Sc4InN2S (P-6m2)

This crystal was built from Sc4InC2S (P-6m2) by replacing C by N.

Method
Our DFT code relaxed the cell in r2SCAN, with our DFT code's soft PAW datasets, plane waves to 500 eV, Gaussian smearing of 0.1 eV. That geometry also served for the hybrid HSE06 (our DFT code). A copy was also relaxed with PBEsol (our DFT code).

Computing times, on virtual CPUs of a shared Intel Xeon server
Method | k-points | One run
r2SCAN (our DFT code) | 12×12×3 | 57 s on 1 CPU
PBEsol (our DFT code) | 12×12×3 | 58 s on 1 CPU
LAK (VASP) | 12×12×3 | not given
v2-sregTM (VASP) | 12×12×3 | not given
HSE06 (our DFT code) | 10×10×3 | 78 s on 4 CPUs
HISS (our DFT code) | 10×10×3 | 94 s on 4 CPUs
One run is the wall time to compute the 8-atom cell from scratch, at fixed geometry with those k-points, plus any analysis of its bands, orbitals and charges, which differs between methods.

The formation energy's elemental references include the S8 molecule. The resistivity is only the part that phonons cause in a perfect, ordered crystal, by the Boltzmann equation with harmonic phonons and no thermal expansion. In tests, half of 74 compounds measured 1.1 to 2 times r2SCAN's value, or 1.2 to 2.1 times PBEsol's, in part from their defects. A quarter measured more, carbides often several times as much, and a few about a third less than was computed. The mean over directions is the inverse of the mean conductivity, and is near a polycrystal's value. HSE06 tends to make a metal's bands too wide and its moments too large, so a GGA is often nearer to measurement. The density of states is a broadened average over interpolated bands, and can be 20% or more from the value at the Fermi level itself.

Properties
Formation energy (eV/atom): r2SCAN gives −1.747, PBEsol gives −1.665
Volume per atom (Å³): r2SCAN gives 15.78, PBEsol gives 15.37
Resistivity from phonons at 300 K (mean over directions), in μΩ cm: r2SCAN gives 28.2, PBEsol gives 23.8
Bulk modulus (GPa): PBEsol gives 124
Density of states at E_F (states/eV per atom): r2SCAN gives 0.43, HSE06 gives 0.35, PBEsol gives 0.44

It has no band gap in r2SCAN, and the states at the Fermi level are mainly Sc d. It has none in HSE06 or HISS either.

Stability
At 0 K, r2SCAN finds no imaginary vibration in a supercell of 256 atoms.

Structure
The crystal is hexagonal, P-6m2 (No. 187), with a = 3.319 Å, c = 13.239 Å. Its sites are N 2h (1/3, 2/3, 0.2773); S 1b (0, 0, 1/2); Sc 2i (2/3, 1/3, 0.3672), 2g (0, 0, 0.1869); In 1e (2/3, 1/3, 0).